Relaxed structures: InSe

In InSe, every In atom was replaced by Al or Ga. Each began in the structure of InSe, and the atoms and the lattice relaxed within its symmetry.

InSe (C2/m), relaxed in optB88-vdW (CP2K):
{"group": "C2/m", "cell": {"a": 11.99, "b": 4.192, "c": 4.759, "beta": 110.33}, "sites": [["In", "4i", 0.1139, 0, 0.9684], ["Se", "4i", 0.1562, 0.5, 0.6457]]}

AlSe (C2/m), relaxed in optB88-vdW (CP2K):
{"group": "C2/m", "cell": {"a": 10.28, "b": 3.803, "c": 5.701, "beta": 105.97}, "sites": [["Al", "4i", 0.1141, 0, 0.9487], ["Se", "4i", 0.1699, 0.5, 0.7138]]}

GaSe (C2/m), relaxed in optB88-vdW (CP2K):
{"group": "C2/m", "cell": {"a": 10.398, "b": 3.867, "c": 5.421, "beta": 106.29}, "sites": [["Ga", "4i", 0.1101, 0, 0.9504], ["Se", "4i", 0.1667, 0.5, 0.6991]]}
